Relaxed structures: ZrCoSi

In ZrCoSi, one Si atom in 12 (next to 3 Co and 6 Zr) was replaced by Al or As. All runs used one cell of 36 atoms, in which the atoms and the lattice relaxed.

Al substituting for Si (next to 3 Co and 6 Zr) in ZrCoSi (P21/m), 1 in 12, relaxed in r2SCAN:
36
Lattice="-6.3493 3.8524 0.0573 6.3493 3.8524 -0.0573 0.1574 -3.8524 -10.8565" pbc="T T T"
Zr -1.943 -0.963 -10.108
Zr 4.406 -0.963 -10.148
Co 0.01 -2.884 -9.872
Co 0.01 0.958 -9.872
Si 1.508 -0.963 -9.779
Si 1.504 2.889 -9.812
Co 2.291 0.969 -8.594
Co -4.058 0.957 -8.537
Si -1.699 0.963 -8.174
Si 4.651 0.963 -8.231
Zr 0.075 -0.963 -7.553
Zr 0.086 2.889 -7.56
Zr -3.09 2.889 -6.864
Zr 3.267 2.889 -6.921
Si 1.46 0.966 -6.163
Si -4.889 0.96 -6.106
Co -0.854 0.972 -5.89
Co -0.854 4.807 -5.89
Co 0.993 -0.963 -5.022
Co 1.002 2.889 -4.983
Si 5.067 2.889 -4.77
Si -1.315 2.889 -4.692
Zr 3.258 1.004 -4.005
Zr -3.091 0.923 -3.948
Zr 0.06 0.977 -3.314
Zr 0.06 4.802 -3.314
Si 1.843 2.889 -2.687
Al -4.47 2.889 -2.616
Co -2.056 2.889 -2.279
Co 4.207 2.889 -2.319
Si -1.342 0.96 -1.046
Co 0.159 2.889 -0.96
Si -1.342 4.819 -1.046
Co 0.113 6.742 -0.931
Zr 2.079 4.779 -0.736
Zr -4.27 4.852 -0.678

Al substituting for Si (next to 3 Co and 6 Zr) in ZrCoSi (P21/m), 1 in 12, relaxed in PBEsol:
36
Lattice="-6.3354 3.7863 0.0222 6.3354 3.7863 -0.0222 0.097 -3.7863 -10.8666" pbc="T T T"
Zr -2.035 -0.947 -10.091
Zr 4.3 -0.947 -10.101
Co -0.007 -2.835 -9.869
Co -0.007 0.942 -9.869
Si 1.453 2.84 -9.865
Si 1.461 -0.947 -9.823
Co -4.086 0.936 -8.584
Co 2.249 0.957 -8.606
Si -1.723 0.948 -8.179
Si 4.613 0.946 -8.202
Zr 0.072 -0.947 -7.585
Zr 0.087 2.84 -7.6
Zr 3.261 2.84 -6.855
Zr -3.084 2.84 -6.834
Si -4.907 0.941 -6.162
Si 1.428 0.952 -6.184
Co -0.884 0.958 -5.905
Co -0.884 4.721 -5.905
Co 0.962 -0.947 -5.016
Co 0.968 2.84 -4.976
Si -1.351 2.84 -4.685
Si 5.022 2.84 -4.733
Zr 3.186 0.99 -4.055
Zr -3.149 0.903 -4.033
Zr -0.006 0.959 -3.287
Zr -0.006 4.72 -3.287
Al -4.491 2.84 -2.658
Si 1.804 2.84 -2.69
Co -2.075 2.84 -2.272
Co 4.177 2.84 -2.283
Si -1.349 0.946 -1.003
Co 0.12 2.84 -0.97
Si -1.349 4.733 -1.003
Co 0.074 6.626 -0.947
Zr 2.118 4.695 -0.754
Zr -4.217 4.771 -0.731

As substituting for Si (next to 3 Co and 6 Zr) in ZrCoSi (P21/m), 1 in 12, relaxed in r2SCAN:
36
Lattice="-6.3597 3.8038 0.0152 6.3597 3.8038 -0.0152 0.0852 -3.8038 -10.9168" pbc="T T T"
Zr -2.031 -0.951 -10.124
Zr 4.321 -0.951 -10.14
Co -0.015 -2.854 -9.932
Si 1.439 -0.951 -9.892
Co -0.015 0.952 -9.932
Si 1.451 2.853 -9.889
Co 2.254 0.947 -8.658
Co -4.106 0.955 -8.643
Si -1.728 0.951 -8.212
Si 4.632 0.951 -8.227
Zr 0.077 -0.951 -7.612
Zr 0.078 2.853 -7.615
Zr -3.093 2.853 -6.867
Zr 3.268 2.853 -6.881
Si -4.925 0.947 -6.191
Si 1.435 0.955 -6.206
Co -0.872 0.954 -5.917
Co -0.872 4.751 -5.917
Co 0.947 -0.951 -5.03
Co 0.958 2.853 -4.996
Si -1.358 2.853 -4.723
Si 5.009 2.853 -4.741
Zr -3.182 0.93 -4.063
Zr 3.178 0.972 -4.078
Zr -0.013 0.968 -3.3
Zr -0.013 4.738 -3.3
As -4.538 2.853 -2.69
Si 1.816 2.853 -2.698
Co -2.12 2.853 -2.264
Co 4.187 2.853 -2.274
Si -1.359 0.951 -1.011
Co 0.113 2.853 -0.988
Si -1.359 4.755 -1.011
Co 0.073 6.657 -0.956
Zr 2.129 4.748 -0.77
Zr -4.23 4.761 -0.754

As substituting for Si (next to 3 Co and 6 Zr) in ZrCoSi (P21/m), 1 in 12, relaxed in PBEsol:
36
Lattice="-6.337 3.7596 -0.0004 6.337 3.7596 0.0004 0.0582 -3.7596 -10.8868" pbc="T T T"
Zr -2.079 -0.94 -10.086
Zr 4.252 -0.94 -10.086
Co -0.021 -2.822 -9.896
Si 1.415 -0.94 -9.893
Co -0.021 0.942 -9.896
Si 1.428 2.82 -9.888
Co -4.109 0.944 -8.634
Co 2.228 0.935 -8.633
Si -1.732 0.94 -8.19
Si 4.605 0.94 -8.19
Zr 0.083 -0.94 -7.613
Zr 0.082 2.82 -7.615
Zr -3.075 2.82 -6.828
Zr 3.262 2.82 -6.827
Si -4.917 0.936 -6.202
Si 1.42 0.944 -6.202
Co -0.889 0.942 -5.905
Co -0.889 4.698 -5.905
Co 0.938 -0.94 -5.008
Co 0.95 2.82 -4.979
Si -1.367 2.82 -4.697
Si 4.975 2.82 -4.695
Zr -3.203 0.925 -4.083
Zr 3.134 0.955 -4.082
Zr -0.043 0.955 -3.268
Zr -0.043 4.684 -3.268
As -4.54 2.82 -2.697
Si 1.795 2.82 -2.692
Co -2.13 2.82 -2.259
Co 4.164 2.82 -2.252
Si -1.364 0.94 -0.983
Co 0.089 2.82 -0.994
Si -1.364 4.699 -0.983
Co 0.057 6.579 -0.967
Zr -4.189 4.704 -0.783
Zr 2.148 4.695 -0.783
